Relaxed structures: Si6CGe5

In Si6CGe5, one Si atom in 18 (site 3 of 6) was replaced by Al, Ga or Sn. All runs used one cell of 36 atoms, in which the atoms and the lattice relaxed.

Si6CGe5 (Cm), relaxed in LDA (GPAW):
{"group": "Cm", "cell": {"a": 10.525, "b": 3.749, "c": 12.192, "beta": 90.01}, "sites": [["C", "2a", 0.0771, 0.5, 0.1577], ["Ge", "2a", 0.0218, 0, 0.577], ["Ge", "2a", 0.0316, 0, 0.9258], ["Ge", "2a", 0.2414, 0, 0.5405], ["Ge", "2a", 0.2518, 0, 0.971], ["Ge", "2a", 0.4296, 0, 0.8467], ["Si", "2a", 0.068, 0.5, 0.3127], ["Si", "2a", 0.2487, 0.5, 0.0923], ["Si", "2a", 0.2525, 0.5, 0.4206], ["Si", "2a", 0.4231, 0, 0.6531], ["Si", "2a", 0.4661, 0.5, 0.384], ["Si", "2a", 0.4883, 0.5, 0.1186]]}

Al substituting for Si (site 3 of 6) in Si6CGe5 (Cm), 1 in 18, relaxed in LDA (GPAW):
36
Lattice="-5.2727 -5.5571 -0.0005 -5.2727 5.5571 -0.0005 -0.0016 0 -12.3646" pbc="T T T"
Ge -2.657 0 -12.055
Ge -7.939 -1.86 -11.996
Ge -7.939 1.86 -11.996
Ge -5.61 -1.859 -11.496
Ge -5.61 1.859 -11.496
Ge -0.342 0 -11.45
Ge -4.51 0 -10.552
Ge -4.53 -3.696 -10.445
Ge -4.53 3.696 -10.445
Al -4.406 0 -8.177
Si -4.451 -3.689 -8.062
Si -4.451 3.689 -8.062
Ge -5.516 -1.833 -7.091
Ge -0.195 0 -7.072
Ge -5.516 1.833 -7.091
Ge -7.822 -1.891 -6.676
Ge -2.516 0 -6.727
Ge -7.822 1.891 -6.676
Si -2.667 -1.809 -5.164
Si -7.932 0 -5.192
Si -2.667 1.809 -5.164
Si -4.925 -1.848 -4.744
Si -10.168 0 -4.728
Si -4.925 1.848 -4.744
Si -5.997 -3.705 -3.852
Si -5.997 3.705 -3.852
Si -6.015 0 -3.848
C -6.09 -3.71 -1.961
C -6.107 0 -1.953
C -6.09 3.71 -1.961
Si -5.156 -1.878 -1.473
Si -5.156 1.878 -1.473
Si -10.423 0 -1.445
Si -2.631 -1.861 -1.165
Si -2.631 1.861 -1.165
Si -7.908 0 -1.132

Ga substituting for Si (site 3 of 6) in Si6CGe5 (Cm), 1 in 18, relaxed in LDA (GPAW):
36
Lattice="-5.271 -5.5559 0 -5.271 5.5559 0 -0.0005 0 -12.338" pbc="T T T"
Ge -7.932 -1.858 -11.968
Ge -2.657 0 -12.008
Ge -7.932 1.858 -11.968
Ge -5.606 -1.851 -11.459
Ge -5.606 1.851 -11.459
Ge -0.341 0 -11.424
Ge -4.508 0 -10.493
Ge -4.526 -3.695 -10.426
Ge -4.526 3.695 -10.426
Si -4.447 -3.691 -8.05
Ga -4.408 0 -8.146
Si -4.447 3.691 -8.05
Ge -5.507 -1.832 -7.087
Ge -0.204 0 -7.071
Ge -5.507 1.832 -7.087
Ge -7.815 -1.884 -6.671
Ge -2.525 0 -6.718
Ge -7.815 1.884 -6.671
Si -2.667 -1.816 -5.16
Si -7.932 0 -5.182
Si -2.667 1.816 -5.16
Si -4.923 -1.849 -4.738
Si -10.172 0 -4.725
Si -4.923 1.849 -4.738
Si -5.997 -3.704 -3.845
Si -6.011 0 -3.843
Si -5.997 3.704 -3.845
C -6.088 -3.708 -1.953
C -6.088 3.708 -1.953
C -6.102 0 -1.949
Si -5.153 -1.871 -1.464
Si -5.153 1.871 -1.464
Si -10.421 0 -1.442
Si -2.63 -1.856 -1.155
Si -2.63 1.856 -1.155
Si -7.905 0 -1.131

Sn substituting for Si (site 3 of 6) in Si6CGe5 (Cm), 1 in 18, relaxed in LDA (GPAW):
36
Lattice="-5.2797 -5.6548 -0.0036 -5.2797 5.6548 -0.0036 -0.0088 0 -12.3165" pbc="T T T"
Ge -7.967 -1.893 -11.987
Ge -2.641 0 -12.042
Ge -7.967 1.893 -11.987
Ge -5.642 -1.926 -11.464
Ge -5.642 1.926 -11.464
Ge -0.335 0 -11.405
Ge -4.569 0 -10.644
Ge -4.55 -3.764 -10.426
Ge -4.55 3.764 -10.426
Sn -4.444 0 -8.132
Si -4.469 -3.778 -8.037
Si -4.469 3.778 -8.037
Ge -0.172 0 -7.067
Ge -5.553 -1.98 -7.032
Ge -5.553 1.98 -7.032
Ge -7.861 -1.909 -6.621
Ge -2.463 0 -6.564
Ge -7.861 1.909 -6.621
Si -7.938 0 -5.184
Si -2.672 -1.885 -5.131
Si -2.672 1.885 -5.131
Si -4.927 -1.883 -4.694
Si -10.182 0 -4.71
Si -4.927 1.883 -4.694
Si -5.989 -3.774 -3.841
Si -6.012 0 -3.84
Si -5.989 3.774 -3.841
C -6.089 -3.78 -1.954
C -6.089 3.78 -1.954
C -6.113 0 -1.949
Si -5.166 -1.916 -1.491
Si -10.437 0 -1.463
Si -5.166 1.916 -1.491
Si -2.623 -1.891 -1.168
Si -2.623 1.891 -1.168
Si -7.909 0 -1.138
